Computed properties of Zr3SiS (Cmcm)

Zr3SiS was derived from Zr3SiO (Cmcm) by replacing O by S.

r2SCAN: meta-GGA DFT, gave the structure
HSE06: hybrid DFT, relaxed for itself
PBEsol: plane-wave DFT, relaxed for itself
MACE-MPA-0: machine-learned potential, relaxed for itself

Computing times, on virtual CPUs of a shared AMD EPYC server
Method | k-points | One run
r2SCAN | 9×9×4 | 80 s on 1 CPU
PBEsol | 9×9×4 | 44 s on 1 CPU
HSE06 | 9×9×4 | 52 s on 8 CPUs
HSE12 | 9×9×4 | 54 s on 8 CPUs
MACE-MPA-0 | n/a | under 1 s on 1 CPU
One run is the wall time to compute the 10-atom cell from scratch, at fixed geometry with those k-points, plus any analysis of its bands, orbitals and charges, which differs between methods.

The formation energy's elemental references include the S8 molecule. HSE06 tends to make a metal's bands too wide and its moments too large, so a GGA is often nearer to measurement. The density of states is a broadened average over interpolated bands, and can be 20% or more from the value at the Fermi level itself.

Property | r2SCAN | HSE06 | PBEsol | MACE-MPA-0
Formation energy (eV/atom) | −1.202 | −1.213 | −1.184 | −1.094
Volume per atom (Å³) | 19.40 | 19.13 | 18.80 | 19.23
Bulk modulus (GPa) | n/a | n/a | 140 | 137
Density of states at E_F (states/eV per atom) | 0.41 | 0.29 | 0.54 | n/a
Shear modulus (GPa) | n/a | n/a | 63 | 69
Debye temperature from elasticity (K) | n/a | n/a | 409 | 430
Highest phonon at Γ (cm⁻¹) | 468 | 481 | 484 | 399

It has no band gap in r2SCAN, and the states at the Fermi level are mainly Zr d. It has none in HSE06 or HSE12 either.

At 0 K, r2SCAN finds no imaginary vibration at the zone centre.

The crystal is orthorhombic (Cmcm). Its primitive cell in POSCAR format:
Zr3SiS
1.0
1.8313 -5.8721 0
1.8313 5.8721 0
0 0 9.0218
S Si Zr
2 2 6
Direct
0 0 0
0 0 0.5
0.2568 0.7432 0.25
0.7432 0.2568 0.75
0.9233 0.0767 0.25
0.0767 0.9233 0.75
0.6463 0.3537 0.0616
0.3537 0.6463 0.9384
0.3537 0.6463 0.5616
0.6463 0.3537 0.4384